Ga5Al5C6As2 (P3m1)

This crystal was modelled from Ga5Al5C6N2 (P3m1; itself made from Al5C3N by substitution) by replacing N by As.

VASP relaxed the cell in PBEsol, with PBE PAW potentials (C, Al, Ga_d, As), a 520 eV cutoff, Gaussian smearing of 0.1 eV. A copy was also relaxed with the machine-learned potential MACE-MPA-0.

Computing times, on virtual CPUs of a shared server
Method | k-points | One run
PBEsol (VASP) | 11×11×2 | 2.6 min on 8 CPUs
MACE-MPA-0 | n/a | under 1 s on 1 CPU
One run is the wall time to compute the 18-atom cell from scratch, at fixed geometry with those k-points, plus any analysis of its bands, orbitals and charges, which differs between methods.

The density of states is a broadened average over interpolated bands, and can be 20% or more from the value at the Fermi level itself. The formation energy's elemental references include diamond-cubic C.

Formation energy (eV/atom): PBEsol gives 0.245, MACE-MPA-0 gives 0.205
Volume per atom (Å³): PBEsol gives 13.91, MACE-MPA-0 gives 14.08
Bulk modulus (GPa): MACE-MPA-0 gives 117
Density of states within 0.4 eV of E_F (states/eV per atom): PBEsol gives 0.12

It has no band gap in PBEsol.

At 0 K, MACE-MPA-0 finds no imaginary vibration in a supercell of 72 atoms. In PBEsol it is unstable against its elements.

The crystal is trigonal (P3m1). Its primitive cell in extended XYZ format, in Å:
18
Lattice="1.7313 2.9987 0 1.7313 -2.9987 0 0 0 -24.113" pbc="T T T"
C 0 0 -6.289
C 1.731 -1 -8.814
C 0 0 -18.245
C 0 0 -11.696
C 1.731 1 -20.906
C 0 0 -23.953
As 1.731 -1 -3.078
As 1.731 1 -15.042
Al 0 0 -16.27
Al 1.731 -1 -0.679
Al 0 0 -4.329
Al 1.731 -1 -10.728
Al 0 0 -8.484
Ga 1.731 -1 -6.593
Ga 1.731 1 -22.863
Ga 1.731 1 -12.653
Ga 0 0 -20.56
Ga 1.731 1 -18.518